Relaxed structures from a DFT study of As on O's site in SiO2 (P3221)

They can include metastable forms and reference structures, such as a clean host or a free molecule. Learned potentials proposed many of the starting structures, and made any amorphous part.

A periodic cell (AsO47Si24, charge +5), relaxed in r2SCAN:
72
Lattice="-4.9196 -8.521 0 -9.8392 0 0 0 0 -10.8317" pbc="T T T"
Si -1.281 -2.058 -10.79
O -7.226 -6.397 -10.357
O -4.703 -7.234 -10.302
O -9.629 -1.805 -10.221
Si -6.216 -7.616 -10.084
O -4.633 -1.881 -10.113
O -12.245 -5.924 -9.886
O -9.704 -6.801 -9.721
O -7.086 -2.499 -9.639
O -2.192 -2.507 -9.549
Si -8.539 -2.083 -9.112
Si -11.094 -6.538 -8.966
Si -3.638 -2.172 -8.905
O -6.378 -8.245 -8.631
O -11.555 -7.91 -8.284
O -8.829 -3.613 -8.288
O -4.053 -3.405 -7.897
O -8.559 -1.105 -7.859
O -3.601 -0.942 -7.86
O -10.804 -5.438 -7.769
As -7.28 -4.489 -7.675
Si -7.342 -8.494 -7.355
Si -12.557 -8.473 -7.179
Si -10.005 -4.24 -7.178
O -8.007 -7.096 -6.839
O -13.512 -7.384 -6.51
O -6.301 -3.297 -6.533
O -10.787 -3.067 -6.52
Si -4.574 -3.588 -6.419
O -8.61 -4.779 -6.31
O -1.631 -0.583 -6.089
O -6.679 -0.662 -6.049
O -4.254 -4.946 -5.766
Si -8.28 -6.293 -5.465
Si -10.916 -1.903 -5.368
Si -13.473 -6.372 -5.254
Si -6.314 -1.998 -5.33
O -4.633 -2.35 -5.163
O -11.967 -6.104 -4.792
O -6.925 -5.987 -4.704
O -9.493 -1.665 -4.685
O -9.489 -6.698 -4.551
O -2.167 -2.542 -4.343
O -4.559 -6.903 -4.057
O -7.072 -2.445 -4.044
Si -10.878 -6.553 -3.69
Si -3.562 -2.46 -3.595
Si -6.019 -6.584 -3.475
Si -8.562 -2.101 -3.424
O -11.195 -8.017 -3.067
O -4.187 -3.764 -2.963
O -6.669 -7.968 -2.925
O -9.073 -3.478 -2.813
O -10.801 -5.398 -2.571
O -3.599 -1.249 -2.53
O -8.427 -0.916 -2.365
O -6.028 -5.5 -2.289
Si -2.806 -0.002 -1.868
Si -12.215 -8.396 -1.848
Si -10.055 -4.217 -1.787
Si -5.133 -4.286 -1.721
O -12.881 -7.006 -1.401
O -8.76 -7.442 -1.31
O -11.1 -3.075 -1.192
O -6.053 -3.07 -1.196
O -9.19 -4.862 -0.568
O -6.547 -0.556 -0.571
O -4.221 -4.805 -0.497
O -1.819 -0.447 -0.426
Si -8.762 -6.345 -0.107
Si -13.418 -6.23 -0.108
Si -6.061 -1.981 -0.014

A periodic cell (AsO107Si54, charge +5), relaxed in r2SCAN:
162
Lattice="7.3794 -4.2605 -10.8317 0 8.521 -10.8317 7.3794 4.2605 10.8317" pbc="T T T"
O 8.811 5.452 -17.346
O 5.818 3.613 -17.012
Si 6.282 2.248 -16.258
Si 3.941 6.339 -16.305
Si 8.771 6.41 -16.066
O 7.723 2.505 -15.591
O 7.744 5.886 -14.949
Si 8.701 1.977 -14.414
Si 11.277 6.068 -14.388
Si 6.281 6.167 -14.348
O 8.143 0.576 -13.822
O 10.696 4.703 -13.78
O 5.683 4.828 -13.706
O 6.265 7.37 -13.282
O 8.742 3.051 -13.203
O 11.54 7.08 -13.132
Si 7.21 -0.014 -12.648
Si 9.689 4.212 -12.606
Si 4.736 4.219 -12.539
O 8.772 5.438 -12.084
O 6.27 1.127 -11.985
O 3.802 5.378 -11.928
O 8.11 -0.63 -11.454
O 3.186 7.903 -11.505
O 8.189 7.94 -11.523
O 10.559 3.671 -11.353
O 5.635 3.596 -11.327
O 13.143 8.165 -11.239
Si 8.698 6.534 -10.898
Si 6.265 2.214 -10.812
Si 11.146 2.295 -10.757
Si 3.76 6.562 -10.822
O 5.243 6.853 -10.26
O 10.158 6.76 -10.246
O 7.605 -2.83 -10.067
O 7.686 2.381 -10.101
O 7.69 6.032 -9.74
O 12.599 6.024 -9.746
O 5.253 1.664 -9.583
O 10.177 1.776 -9.552
O 2.805 6.088 -9.602
Si 3.771 2.166 -9.171
Si 11.13 6.216 -9.085
Si 6.242 6.323 -9.107
Si 1.348 6.296 -8.95
Si 8.748 2.11 -8.932
O 13.105 8.918 -8.633
O 5.665 4.933 -8.495
O 10.665 4.84 -8.407
O 3.237 9.108 -8.358
O 8.229 9.106 -8.383
O 3.47 0.693 -8.227
O 8.241 0.825 -7.995
O 3.732 3.251 -8.014
O 11.199 7.311 -7.891
O 6.317 7.375 -7.891
O 8.7 3.282 -7.833
O 1.369 7.372 -7.752
As 4.986 -0.26 -7.711
Si 12.246 8.391 -7.358
Si 4.709 4.381 -7.349
Si 9.721 4.366 -7.189
Si 2.331 8.526 -7.16
Si 7.215 8.537 -7.244
O 11.431 9.681 -6.773
O 11.208 1.193 -6.712
O 6.278 9.746 -6.738
O 6.01 0.869 -6.587
O 3.83 5.429 -6.551
Si 7.788 0.636 -6.505
O 13.714 5.334 -6.536
O 8.835 5.531 -6.539
O 3.664 -0.658 -6.368
O 5.685 3.548 -6.302
O 0.914 3.63 -6.107
O 10.609 3.66 -6.031
O 3.257 7.935 -5.981
O 8.096 7.996 -6.006
O 8.148 -0.681 -5.782
Si 6.027 2.267 -5.492
Si 11.192 2.257 -5.505
Si 3.778 6.546 -5.362
Si 8.696 6.643 -5.369
O 7.695 1.916 -5.323
Si 1.368 2.315 -5.335
O 5.345 -1.877 -4.792
O 12.605 2.422 -4.777
O 5.263 6.761 -4.794
O 2.86 2.503 -4.749
O 10.15 6.962 -4.742
O 10.201 -1.79 -4.578
O 10.116 10.367 -4.5
O 10.128 1.624 -4.419
O 12.6 6.11 -4.277
O 5.29 10.127 -4.323
O 2.794 6.001 -4.203
O 7.713 6.069 -4.21
O 5.32 1.916 -4.149
Si 8.72 1.866 -3.745
Si 8.678 10.555 -3.744
Si 13.619 1.992 -3.601
Si 6.239 6.329 -3.588
Si 11.144 6.33 -3.633
Si 3.8 2.058 -3.508
O 10.565 4.907 -3.121
O 8.239 9.173 -3.053
O 3.435 0.566 -3.036
O 8.083 0.608 -3.043
O 13.146 0.592 -2.915
O 8.579 3.214 -2.906
O 5.695 4.955 -2.928
O 8.813 11.681 -2.613
O 6.277 7.504 -2.471
O 13.628 3.107 -2.441
O 3.835 3.156 -2.364
O 11.209 7.322 -2.356
Si 9.546 4.26 -2.069
Si 12.152 -0.056 -1.852
Si 2.389 -0.006 -1.926
Si 7.288 8.601 -1.874
Si 7.184 0.004 -1.806
Si 4.772 4.338 -1.751
O 1.513 1.258 -1.452
O 10.976 0.922 -1.359
O 8.631 5.348 -1.312
O 6.287 1.189 -1.201
O 6.458 9.862 -1.238
O 3.81 5.448 -1.099
O 10.416 3.46 -0.945
O 8.178 7.904 -0.708
O 5.72 3.696 -0.615
Si 10.961 2.119 -0.267
Si 1.327 2.211 -0.161
Si 8.605 6.46 -0.14
Si 6.18 2.281 -0.006
Si 6.314 10.79 0.05
O 12.511 2.171 0.281
O 10.121 6.557 0.492
O 2.664 2.44 0.675
O 7.642 2.498 0.656
O 5.239 6.79 0.684
O 7.711 11.133 0.733
Si 13.476 0.962 0.763
O 5.16 1.744 1.115
O 10.124 1.765 1.061
O 7.7 5.981 1.104
Si 8.67 1.939 1.74
Si 3.721 1.968 1.803
Si 6.254 6.223 1.802
O 5.763 4.817 2.427
O 8.167 9.144 2.418
O 3.792 3.121 2.935
O 8.872 3.1 2.906
O 6.391 7.296 3.003
Si 4.758 4.246 3.557
Si 9.644 4.233 3.644
Si 7.281 8.494 3.605
O 8.867 5.341 4.399
O 5.599 3.653 4.808
Si 6.194 2.249 5.335
O 7.673 2.534 5.935
O 7.718 6.063 6.609

A periodic cell (AsO47Si24, charge +5), relaxed in r2SCAN:
72
Lattice="-4.9196 -8.521 0 -9.8392 0 0 0 0 -10.8317" pbc="T T T"
Si -6.082 -2.012 -10.828
Si -1.29 -2.048 -10.804
O -4.751 -7.22 -10.324
O -7.285 -6.408 -10.314
O -9.634 -1.785 -10.237
Si -6.254 -7.619 -10.08
O -4.65 -1.929 -10.108
O -9.787 -6.873 -9.799
O -12.302 -5.915 -9.839
O -7.104 -2.509 -9.592
O -2.192 -2.522 -9.566
Si -8.576 -2.074 -9.101
Si -11.128 -6.571 -8.978
Si -3.639 -2.214 -8.913
O -6.393 -8.279 -8.64
O -11.599 -7.943 -8.302
O -8.859 -3.61 -8.298
O -4.045 -3.453 -7.908
O -3.606 -0.99 -7.861
O -10.766 -5.499 -7.778
As -7.264 -4.44 -7.751
O -8.607 -1.112 -7.838
Si -2.427 -0.019 -7.353
Si -12.589 -8.479 -7.172
Si -9.994 -4.291 -7.174
O -8.022 -7.162 -6.825
O -13.529 -7.373 -6.508
O -6.288 -3.297 -6.549
O -10.795 -3.149 -6.484
Si -4.562 -3.597 -6.42
O -8.573 -4.805 -6.349
O -1.618 -0.649 -6.11
O -6.705 -0.667 -6.047
O -4.217 -4.929 -5.731
Si -8.247 -6.303 -5.483
Si -10.916 -1.957 -5.361
Si -6.311 -2.003 -5.343
Si -13.453 -6.372 -5.244
O -4.626 -2.345 -5.178
O -11.933 -6.141 -4.809
O -6.878 -6.011 -4.738
O -9.491 -1.71 -4.684
O -9.447 -6.662 -4.533
O -2.172 -2.566 -4.323
O -4.523 -6.895 -4.031
O -7.055 -2.456 -4.049
Si -10.847 -6.544 -3.689
Si -3.578 -2.46 -3.599
Si -6.002 -6.598 -3.485
Si -8.542 -2.106 -3.424
O -11.152 -7.998 -3.035
O -4.235 -3.744 -2.962
O -6.65 -7.989 -2.946
O -9.032 -3.468 -2.768
O -10.801 -5.367 -2.591
O -3.609 -1.24 -2.544
O -8.405 -0.89 -2.401
O -6.046 -5.519 -2.293
Si -7.723 -8.519 -1.892
Si -12.194 -8.394 -1.841
Si -10.055 -4.205 -1.783
Si -5.163 -4.296 -1.723
O -8.74 -7.414 -1.353
O -12.853 -7.012 -1.363
O -11.103 -3.057 -1.21
O -6.106 -3.111 -1.166
O -6.558 -0.59 -0.564
O -9.226 -4.863 -0.544
O -4.225 -4.805 -0.516
O -1.843 -0.442 -0.432
Si -8.799 -6.357 -0.118
Si -3.599 -6.228 -0.099

A periodic cell (AsO107Si54, charge +5), relaxed in r2SCAN:
162
Lattice="7.3794 -4.2605 -10.8317 0 8.521 -10.8317 7.3794 4.2605 10.8317" pbc="T T T"
O 8.794 5.455 -17.345
O 5.81 3.617 -16.998
Si 6.286 2.25 -16.253
Si 3.951 6.353 -16.299
Si 8.77 6.417 -16.069
O 7.728 2.507 -15.587
O 7.756 5.899 -14.937
Si 8.704 1.978 -14.41
Si 11.273 6.086 -14.383
Si 6.29 6.178 -14.342
O 8.136 0.58 -13.821
O 10.694 4.723 -13.772
O 5.69 4.837 -13.703
O 6.269 7.381 -13.272
O 8.746 3.058 -13.204
O 11.508 7.108 -13.129
Si 7.203 -0.007 -12.648
Si 9.686 4.221 -12.602
Si 4.737 4.231 -12.543
O 8.764 5.441 -12.073
O 6.259 1.136 -11.993
O 3.808 5.389 -11.929
O 3.188 7.91 -11.497
O 8.19 7.948 -11.518
O 8.101 -0.616 -11.448
O 5.641 3.608 -11.333
O 10.557 3.683 -11.348
O 13.125 8.176 -11.236
Si 8.695 6.541 -10.892
Si 6.259 2.219 -10.817
Si 11.144 2.304 -10.758
Si 3.765 6.568 -10.819
O 10.157 6.763 -10.238
O 5.243 6.862 -10.249
O 7.586 -2.827 -10.092
O 7.683 2.372 -10.105
O 7.691 6.048 -9.728
O 12.6 6.027 -9.736
O 5.245 1.674 -9.588
O 2.799 6.094 -9.606
O 10.18 1.786 -9.549
Si 3.768 2.176 -9.166
Si 11.13 6.228 -9.077
Si 6.238 6.328 -9.097
Si 1.341 6.307 -8.958
Si 8.747 2.112 -8.936
O 13.116 8.918 -8.622
O 5.657 4.933 -8.5
O 10.67 4.85 -8.4
O 8.195 9.108 -8.38
O 3.229 9.109 -8.349
O 3.465 0.696 -8.236
O 8.249 0.831 -7.99
O 3.741 3.25 -7.997
O 11.196 7.325 -7.887
O 6.301 7.369 -7.87
O 8.699 3.29 -7.841
O 1.355 7.378 -7.756
As 4.989 -0.233 -7.708
Si 4.712 4.389 -7.341
Si 12.249 8.4 -7.35
Si 9.724 4.364 -7.189
Si 2.315 8.529 -7.156
Si 7.198 8.536 -7.23
O 11.437 9.695 -6.77
O 11.209 1.196 -6.703
O 6.261 9.741 -6.713
O 6.013 0.89 -6.583
O 3.827 5.439 -6.553
Si 7.793 0.648 -6.499
O 13.718 5.341 -6.537
O 8.836 5.529 -6.539
O 3.674 -0.644 -6.36
O 5.699 3.57 -6.293
O 0.914 3.628 -6.116
O 10.608 3.66 -6.029
O 3.235 7.936 -5.973
O 8.097 7.998 -6.003
O 8.143 -0.675 -5.783
Si 6.032 2.283 -5.486
Si 11.196 2.265 -5.498
Si 3.772 6.552 -5.359
Si 8.699 6.643 -5.369
O 7.702 1.928 -5.317
Si 1.368 2.314 -5.342
O 5.356 -1.868 -4.788
O 12.614 2.43 -4.774
O 2.862 2.491 -4.757
O 5.262 6.77 -4.8
O 10.155 6.956 -4.744
O 10.207 -1.79 -4.596
O 10.129 10.38 -4.487
O 10.136 1.632 -4.408
O 12.605 6.105 -4.275
O 5.302 10.156 -4.294
O 2.798 5.999 -4.197
O 7.717 6.077 -4.207
O 5.323 1.939 -4.145
Si 8.729 1.874 -3.732
Si 8.686 10.564 -3.734
Si 13.627 1.995 -3.6
Si 6.241 6.34 -3.594
Si 11.149 6.329 -3.632
Si 3.799 2.062 -3.51
O 10.573 4.914 -3.1
O 3.456 0.57 -3.037
O 8.089 0.61 -3.038
O 8.251 9.184 -3.035
O 13.154 0.59 -2.922
O 8.593 3.218 -2.887
O 5.695 4.97 -2.928
O 8.83 11.707 -2.615
O 6.275 7.521 -2.483
O 13.626 3.104 -2.433
O 3.832 3.175 -2.373
O 11.215 7.332 -2.362
Si 9.546 4.278 -2.049
Si 2.409 0.015 -1.921
Si 12.148 -0.039 -1.855
Si 7.28 8.616 -1.871
Si 7.187 0.017 -1.799
Si 4.766 4.355 -1.755
O 10.987 0.967 -1.383
O 1.548 1.291 -1.449
O 8.631 5.376 -1.307
O 6.297 1.207 -1.201
O 6.442 9.877 -1.244
O 3.8 5.464 -1.105
O 10.399 3.486 -0.906
O 8.156 7.921 -0.692
O 5.708 3.71 -0.615
Si 10.945 2.131 -0.256
Si 1.321 2.226 -0.156
Si 8.599 6.48 -0.128
Si 6.16 2.294 -0.003
Si 6.303 10.799 0.05
O 12.484 2.181 0.319
O 10.116 6.591 0.499
O 2.631 2.465 0.718
O 7.607 2.527 0.69
O 5.241 6.792 0.676
O 7.708 11.139 0.721
Si 13.459 0.968 0.768
O 10.08 1.727 1.038
O 5.132 1.742 1.099
O 7.702 5.987 1.115
Si 8.647 1.938 1.747
Si 3.709 1.972 1.816
Si 6.25 6.23 1.803
O 5.756 4.826 2.428
O 8.164 9.153 2.408
O 8.893 3.088 2.917
O 3.805 3.113 2.958
O 6.381 7.31 2.998
Si 9.652 4.234 3.644
Si 4.761 4.252 3.566
Si 7.282 8.501 3.599
O 8.86 5.334 4.395
O 5.616 3.666 4.812
Si 6.199 2.262 5.349
O 7.688 2.529 5.933
O 7.723 6.067 6.611

A periodic cell (AsO47Si24, charge +5), relaxed in r2SCAN:
72
Lattice="-4.9196 -8.521 0 -9.8392 0 0 0 0 -10.8317" pbc="T T T"
O -7.264 -6.323 -10.25
O -4.659 -1.694 -10.161
O -12.379 -5.939 -10.1
O -9.609 -1.598 -10.068
Si -6.383 -7.6 -9.915
O -2.194 -2.611 -9.903
O -4.861 -7.141 -9.847
O -9.814 -6.533 -9.829
O -7.114 -2.439 -9.666
Si -3.661 -2.584 -9.328
Si -11.223 -6.384 -9.085
Si -8.546 -2.211 -8.985
O -6.924 -8.419 -8.61
O -4.281 -3.903 -8.614
O -11.531 -7.815 -8.384
O -9.099 -3.611 -8.416
O -11.142 -5.268 -7.896
O -8.463 -1.111 -7.764
O -3.459 -1.915 -7.612
Si -9.994 -4.31 -7.287
Si -2.783 -0.421 -7.298
Si -12.374 -8.506 -7.232
Si -4.39 -3.453 -7.067
O -8.624 -7.827 -6.626
O -13.389 -7.262 -6.578
O -5.746 -2.876 -6.506
O -10.756 -3.148 -6.436
As -5.634 -7.231 -6.35
O -9.049 -5.203 -6.314
O -1.468 -0.549 -6.173
O -3.795 -4.588 -6.099
O -6.543 -0.435 -5.984
Si -8.706 -6.563 -5.581
Si -13.202 -6.002 -5.481
Si -10.782 -2.017 -5.32
Si -5.965 -1.78 -5.29
O -7.085 -6.471 -5.067
O -4.81 -6.658 -4.704
O -11.899 -5.969 -4.656
O -4.482 -1.571 -4.663
O -9.388 -1.515 -4.744
O -9.491 -6.84 -4.228
O -6.959 -2.387 -4.202
O -2.069 -2.338 -4.247
Si -6.181 -6.407 -3.646
Si -8.422 -2.162 -3.574
Si -10.896 -6.518 -3.472
Si -3.502 -2.179 -3.51
O -9.035 -3.59 -3.146
O -11.474 -7.896 -2.917
O -4.029 -3.572 -2.898
O -6.509 -7.734 -2.829
O -6.093 -5.091 -2.809
O -10.824 -5.341 -2.385
O -8.42 -1.142 -2.337
O -3.344 -1.141 -2.28
Si -9.908 -4.102 -1.889
Si -5.167 -4.103 -1.861
Si -12.459 -8.445 -1.752
Si -7.592 -8.33 -1.767
O -10.79 -2.823 -1.354
O -13.475 -7.263 -1.328
O -8.661 -7.244 -1.303
O -6.042 -2.896 -1.259
O -8.966 -4.653 -0.686
O -4.552 -4.939 -0.626
O -6.661 -0.431 -0.496
O -1.714 -0.289 -0.364
Si -3.881 -6.297 -0.058
Si -8.733 -6.131 -0.096
Si -10.934 -1.933 -0.044
Si -6.156 -1.876 -0.002

A periodic cell (AsO47Si24, charge +4, atomic moments summing to 0.6 μB), relaxed in r2SCAN:
72
Lattice="-4.9196 -8.521 0 -9.8392 0 0 0 0 -10.8317" pbc="T T T"
Si -1.245 -2.071 -10.788
Si -6.162 -1.962 -10.821
O -4.749 -7.185 -10.348
O -7.29 -6.447 -10.342
Si -6.251 -7.63 -10.164
O -4.733 -1.881 -10.075
O -9.691 -1.649 -10.132
O -12.322 -5.895 -9.859
O -9.8 -6.755 -9.722
O -2.265 -2.57 -9.672
O -7.218 -2.466 -9.716
Si -8.641 -2.266 -9.032
Si -3.646 -2.156 -8.955
Si -11.148 -6.462 -8.908
O -6.209 -7.938 -8.458
O -9.176 -3.671 -8.476
O -11.662 -7.876 -8.304
O -3.457 -0.788 -8.112
O -3.966 -3.271 -7.816
O -8.583 -1.177 -7.804
As -5.1 -6.467 -7.703
O -10.928 -5.45 -7.675
Si -7.404 -8.402 -7.258
Si -9.982 -4.235 -7.191
Si -7.623 -0.057 -7.199
O -8.131 -7.079 -6.763
O -13.628 -7.347 -6.575
O -10.888 -3.041 -6.582
Si -4.634 -3.485 -6.395
O -6.224 -3.175 -6.448
O -1.647 -0.562 -6.079
O -8.958 -4.718 -6.032
O -6.718 -0.568 -5.964
O -4.164 -4.911 -5.853
Si -8.383 -6.108 -5.468
Si -10.91 -1.941 -5.415
Si -6.303 -1.981 -5.333
Si -13.454 -6.292 -5.181
O -4.554 -2.238 -5.087
O -11.927 -6.227 -4.829
O -6.959 -5.935 -4.727
O -9.484 -1.637 -4.732
O -9.4 -6.794 -4.418
O -2.11 -2.496 -4.285
O -4.61 -6.835 -4.076
O -7.029 -2.326 -3.987
Si -10.817 -6.584 -3.678
Si -3.548 -2.406 -3.618
Si -6.094 -6.504 -3.492
Si -8.557 -2.065 -3.463
O -11.21 -8.009 -3.027
O -4.157 -3.726 -2.97
O -6.685 -7.883 -2.862
O -9.04 -3.461 -2.864
O -10.835 -5.349 -2.631
O -3.591 -1.222 -2.516
O -8.487 -0.877 -2.381
O -6.039 -5.424 -2.308
Si -7.777 -8.474 -1.867
Si -12.253 -8.39 -1.842
Si -10.032 -4.195 -1.849
Si -5.142 -4.209 -1.744
O -12.916 -6.98 -1.421
O -8.831 -7.445 -1.268
O -11.028 -3.028 -1.23
O -6.058 -3.003 -1.223
O -9.188 -4.864 -0.634
O -6.579 -0.518 -0.573
O -4.238 -4.76 -0.52
O -1.846 -0.42 -0.378
Si -8.828 -6.323 -0.077
Si -3.591 -6.179 -0.145

A periodic cell (AsO107Si54, charge +4, atomic moments summing to 0.6 μB), relaxed in r2SCAN:
162
Lattice="7.3794 -4.2605 -10.8317 0 8.521 -10.8317 7.3794 4.2605 10.8317" pbc="T T T"
O 5.979 4.829 -19.267
O 8.607 5.447 -17.358
O 5.797 3.618 -16.972
Si 6.263 2.233 -16.218
Si 8.733 6.497 -15.957
O 7.713 2.512 -15.577
O 10.229 6.611 -15.477
O 7.688 5.954 -14.908
Si 8.681 1.96 -14.393
Si 11.299 6.044 -14.354
Si 6.178 6.238 -14.331
O 8.104 0.581 -13.795
O 10.697 4.706 -13.728
O 5.637 4.868 -13.724
O 8.746 3.054 -13.206
O 6.24 7.403 -13.224
O 11.439 7.13 -13.142
Si 7.167 0.011 -12.613
Si 9.669 4.204 -12.566
Si 4.743 4.237 -12.524
O 8.738 5.425 -12.061
O 6.238 1.15 -11.97
O 3.803 5.391 -11.898
O 8.17 7.923 -11.482
O 8.087 -0.626 -11.433
O 5.725 3.647 -11.383
O 3.184 7.912 -11.44
O 10.537 3.673 -11.312
O 13.065 8.138 -11.163
Si 8.649 6.51 -10.863
Si 6.182 2.227 -10.763
Si 3.758 6.555 -10.783
Si 11.123 2.279 -10.738
O 10.127 6.699 -10.231
O 5.22 6.845 -10.178
O 7.594 -2.889 -10.139
O 7.634 2.322 -10.063
O 7.657 6.011 -9.695
O 12.581 5.961 -9.736
O 5.147 1.729 -9.635
O 10.15 1.752 -9.553
O 2.772 6.104 -9.569
Si 11.128 6.24 -9.072
Si 3.674 2.005 -9.045
Si 1.308 6.259 -8.952
Si 6.207 6.266 -9.035
Si 8.722 2.095 -8.917
O 5.621 4.875 -8.459
O 8.117 9.081 -8.409
O 3.184 9.169 -8.277
O 10.716 4.955 -8.234
O 11.284 7.509 -8.066
O 8.368 0.846 -7.893
O 3.747 3.124 -7.864
O 8.719 3.342 -7.897
O 6.282 7.312 -7.807
O 1.276 7.418 -7.795
As 7.105 -2.295 -7.497
Si 4.689 4.296 -7.288
Si 2.304 8.463 -7.164
Si 7.186 8.508 -7.219
Si 12.197 8.491 -7.238
Si 9.698 4.364 -7.13
O 6.237 9.693 -6.664
O 11.435 9.781 -6.712
O 11.218 1.168 -6.601
O 3.804 5.447 -6.581
Si 7.711 0.738 -6.459
O 6.106 0.989 -6.521
O 13.689 5.348 -6.517
O 8.782 5.504 -6.48
O 3.343 -0.581 -6.089
O 5.694 3.647 -6.15
O 0.847 3.62 -6.02
O 10.551 3.622 -5.972
O 8.119 7.993 -6.003
O 3.122 7.92 -5.917
O 8.177 -0.668 -5.835
Si 3.847 -1.965 -5.456
Si 6.03 2.257 -5.482
Si 1.338 2.23 -5.363
Si 11.179 2.252 -5.412
Si 3.74 6.503 -5.354
Si 8.674 6.639 -5.333
O 7.784 1.996 -5.204
O 5.302 -1.779 -4.768
O 5.207 6.791 -4.776
O 2.817 2.438 -4.732
O 12.613 2.455 -4.729
O 10.147 6.92 -4.73
O 10.193 10.221 -4.381
O 10.174 1.635 -4.27
O 5.324 10.141 -4.251
O 2.765 5.96 -4.194
O 7.678 6.111 -4.172
O 12.59 6.11 -4.238
O 5.344 1.967 -4.096
Si 8.71 1.909 -3.696
Si 8.752 10.5 -3.703
Si 13.628 1.995 -3.564
Si 6.194 6.34 -3.574
Si 11.13 6.33 -3.586
Si 3.806 2.04 -3.522
O 10.572 4.908 -3.058
O 3.504 0.552 -2.984
O 8.105 0.612 -2.991
O 8.241 9.144 -2.995
O 5.656 4.965 -2.921
O 13.11 0.608 -2.848
O 8.588 3.231 -2.803
O 8.869 11.66 -2.576
O 6.219 7.517 -2.459
O 13.621 3.094 -2.387
O 3.787 3.16 -2.367
O 11.2 7.345 -2.334
Si 9.55 4.291 -1.982
Si 2.442 -0.015 -1.909
Si 7.252 8.59 -1.852
Si 7.187 0.028 -1.763
Si 12.063 -0.019 -1.834
Si 4.728 4.333 -1.757
O 1.569 1.271 -1.45
O 10.925 0.949 -1.282
O 6.393 9.879 -1.274
O 6.307 1.216 -1.151
O 8.677 5.42 -1.244
O 3.776 5.462 -1.108
O 10.421 3.488 -0.862
O 5.662 3.706 -0.599
O 8.08 7.936 -0.633
Si 10.889 2.138 -0.163
Si 1.337 2.226 -0.188
Si 6.162 2.314 0.032
Si 8.633 6.524 -0.047
Si 6.276 10.739 0.05
O 12.452 2.115 0.382
O 10.097 6.77 0.586
Si 13.456 0.934 0.726
O 7.582 2.559 0.745
O 5.209 6.774 0.711
O 7.668 11.095 0.735
O 2.582 2.469 0.778
O 10.024 1.73 1.109
O 5.101 1.751 1.117
O 7.669 5.988 1.131
Si 3.705 2.017 1.848
Si 8.602 1.982 1.849
Si 6.24 6.222 1.831
O 10.512 4.881 2.407
O 5.729 4.826 2.468
O 8.149 9.143 2.484
O 3.795 3.124 3.014
O 6.34 7.315 3.023
O 8.779 3.028 3.061
Si 9.676 4.241 3.629
Si 4.776 4.253 3.633
Si 7.256 8.468 3.665
O 8.743 5.35 4.329
O 5.634 3.628 4.857
Si 6.247 2.23 5.385
O 7.719 2.47 5.988
O 7.705 6.022 6.645

A periodic cell (AsO47Si24, charge +4, atomic moments summing to 0.6 μB), relaxed in r2SCAN:
72
Lattice="-4.9196 -8.521 0 -9.8392 0 0 0 0 -10.8317" pbc="T T T"
Si -3.946 -6.292 -10.798
Si -10.993 -2.043 -10.779
O -10.115 -6.912 -10.187
O -4.665 -1.565 -10.111
O -7.528 -6.558 -10.046
Si -6.488 -7.767 -9.851
O -5.032 -7.144 -9.89
O -9.655 -1.721 -9.942
O -12.551 -5.988 -9.835
O -2.296 -2.687 -9.819
O -7.041 -2.426 -9.541
Si -3.721 -2.442 -9.176
Si -11.235 -6.547 -9.097
As -6.519 -4.274 -8.968
Si -8.569 -2.122 -8.824
O -1.963 -0.123 -8.567
O -4.592 -3.699 -8.492
O -11.501 -7.911 -8.279
O -8.757 -3.664 -8.336
O -10.748 -5.375 -8.112
O -8.45 -1.053 -7.657
O -3.524 -1.877 -7.538
Si -9.793 -4.429 -7.265
Si -2.611 -0.416 -7.103
Si -12.44 -8.363 -7.048
Si -4.424 -3.253 -6.783
O -8.477 -7.776 -6.577
O -13.348 -7.126 -6.552
O -10.65 -3.256 -6.584
O -5.957 -2.846 -6.509
O -8.861 -5.208 -6.238
O -3.773 -4.5 -6.083
O -1.552 -0.852 -6.017
O -6.577 -0.404 -5.838
Si -8.464 -6.56 -5.458
Si -13.287 -5.98 -5.402
Si -10.762 -2.199 -5.366
Si -6.024 -1.784 -5.237
O -6.985 -6.355 -4.872
O -4.377 -1.952 -4.91
O -11.806 -5.894 -4.793
O -9.333 -1.828 -4.753
O -9.471 -6.902 -4.254
O -1.973 -2.752 -4.257
O -4.484 -6.346 -4.231
O -6.853 -2.31 -3.988
Si -10.892 -6.492 -3.597
Si -5.971 -6.402 -3.625
Si -3.392 -2.38 -3.599
Si -8.396 -2.19 -3.487
O -11.499 -7.832 -2.921
O -8.849 -3.609 -2.895
O -6.251 -7.774 -2.765
O -4.058 -3.589 -2.787
O -6.158 -5.172 -2.575
O -3.213 -1.155 -2.552
O -10.766 -5.361 -2.438
O -8.513 -1.042 -2.361
Si -7.43 -8.408 -1.907
Si -12.516 -8.364 -1.797
Si -9.865 -4.194 -1.809
Si -5.2 -4.152 -1.783
O -8.536 -7.369 -1.408
O -13.446 -7.17 -1.259
O -10.78 -2.95 -1.227
O -6.042 -2.906 -1.14
O -9.018 -4.829 -0.56
O -4.56 -4.875 -0.462
O -6.796 -0.44 -0.487
O -1.742 -0.432 -0.347
Si -8.858 -6.385 -0.167
Si -6.109 -1.779 -0.013
